Relaxed structures: Nb2MoRu

In Nb2MoRu, one Mo atom in 8 was replaced by Fe, W or Pb. All runs used one cell of 32 atoms, in which the atoms and the lattice relaxed.

Nb2MoRu (Fm-3m), relaxed in r2SCAN+rVV10:
{"group": "Fm-3m", "cell": {"a": 6.359}, "sites": [["Mo", "4a", 0, 0, 0], ["Nb", "8c", 0.25, 0.25, 0.25], ["Ru", "4b", 0, 0, 0.5]]}

Fe substituting for Mo in Nb2MoRu (Fm-3m), 1 in 8, spin-polarized, relaxed in r2SCAN:
{"group": "Fm-3m", "cell": {"a": 12.722}, "sites": [["Fe", "4a", 0, 0, 0], ["Mo", "4b", 0, 0, 0.5], ["Mo", "24d", 0, 0.25, 0.25], ["Nb", "32f", 0.1244, 0.1244, 0.1244], ["Nb", "32f", 0.1252, 0.1252, 0.3748], ["Ru", "8c", 0.25, 0.25, 0.25], ["Ru", "24e", 0, 0, 0.2489]]}

Fe substituting for Mo in Nb2MoRu (Fm-3m), 1 in 8, spin-polarized, relaxed in PBEsol:
{"group": "Fm-3m", "cell": {"a": 12.625}, "sites": [["Fe", "4a", 0, 0, 0], ["Mo", "4b", 0, 0, 0.5], ["Mo", "24d", 0, 0.25, 0.25], ["Nb", "32f", 0.1243, 0.1243, 0.1243], ["Nb", "32f", 0.1253, 0.1253, 0.3747], ["Ru", "8c", 0.25, 0.25, 0.25], ["Ru", "24e", 0, 0, 0.2488]]}

Fe substituting for Mo in Nb2MoRu (Fm-3m), 1 in 8, spin-polarized, relaxed in r2SCAN+rVV10:
{"group": "Fm-3m", "cell": {"a": 12.689}, "sites": [["Fe", "4a", 0, 0, 0], ["Mo", "4b", 0, 0, 0.5], ["Mo", "24d", 0, 0.25, 0.25], ["Nb", "32f", 0.1243, 0.1243, 0.1243], ["Nb", "32f", 0.1252, 0.1252, 0.3748], ["Ru", "8c", 0.25, 0.25, 0.25], ["Ru", "24e", 0, 0, 0.2489]]}

W substituting for Mo in Nb2MoRu (Fm-3m), 1 in 8, relaxed in r2SCAN:
{"group": "Fm-3m", "cell": {"a": 12.752}, "sites": [["Mo", "4b", 0, 0, 0.5], ["Mo", "24d", 0, 0.25, 0.25], ["Nb", "32f", 0.125, 0.125, 0.375], ["Nb", "32f", 0.1252, 0.1252, 0.1252], ["Ru", "8c", 0.25, 0.25, 0.25], ["Ru", "24e", 0, 0, 0.25], ["W", "4a", 0, 0, 0]]}

W substituting for Mo in Nb2MoRu (Fm-3m), 1 in 8, relaxed in PBEsol:
{"group": "Fm-3m", "cell": {"a": 12.661}, "sites": [["Mo", "4b", 0, 0, 0.5], ["Mo", "24d", 0, 0.25, 0.25], ["Nb", "32f", 0.125, 0.125, 0.375], ["Nb", "32f", 0.1252, 0.1252, 0.1252], ["Ru", "8c", 0.25, 0.25, 0.25], ["Ru", "24e", 0, 0, 0.2501], ["W", "4a", 0, 0, 0]]}

W substituting for Mo in Nb2MoRu (Fm-3m), 1 in 8, relaxed in r2SCAN+rVV10:
{"group": "Fm-3m", "cell": {"a": 12.72}, "sites": [["Mo", "4b", 0, 0, 0.5], ["Mo", "24d", 0, 0.25, 0.25], ["Nb", "32f", 0.125, 0.125, 0.375], ["Nb", "32f", 0.1252, 0.1252, 0.1252], ["Ru", "8c", 0.25, 0.25, 0.25], ["Ru", "24e", 0, 0, 0.25], ["W", "4a", 0, 0, 0]]}

Pb substituting for Mo in Nb2MoRu (Fm-3m), 1 in 8, relaxed in r2SCAN:
{"group": "Fm-3m", "cell": {"a": 12.813}, "sites": [["Mo", "4b", 0, 0, 0.5], ["Mo", "24d", 0, 0.25, 0.25], ["Nb", "32f", 0.1238, 0.1238, 0.3762], ["Nb", "32f", 0.1297, 0.1297, 0.1297], ["Pb", "4a", 0, 0, 0], ["Ru", "8c", 0.25, 0.25, 0.25], ["Ru", "24e", 0, 0, 0.252]]}

Pb substituting for Mo in Nb2MoRu (Fm-3m), 1 in 8, relaxed in PBEsol:
{"group": "Fm-3m", "cell": {"a": 12.721}, "sites": [["Mo", "4b", 0, 0, 0.5], ["Mo", "24d", 0, 0.25, 0.25], ["Nb", "32f", 0.124, 0.124, 0.376], ["Nb", "32f", 0.1295, 0.1295, 0.1295], ["Pb", "4a", 0, 0, 0], ["Ru", "8c", 0.25, 0.25, 0.25], ["Ru", "24e", 0, 0, 0.2528]]}

Pb substituting for Mo in Nb2MoRu (Fm-3m), 1 in 8, relaxed in r2SCAN+rVV10:
{"group": "Fm-3m", "cell": {"a": 12.78}, "sites": [["Mo", "4b", 0, 0, 0.5], ["Mo", "24d", 0, 0.25, 0.25], ["Nb", "32f", 0.1238, 0.1238, 0.3762], ["Nb", "32f", 0.1296, 0.1296, 0.1296], ["Pb", "4a", 0, 0, 0], ["Ru", "8c", 0.25, 0.25, 0.25], ["Ru", "24e", 0, 0, 0.2518]]}
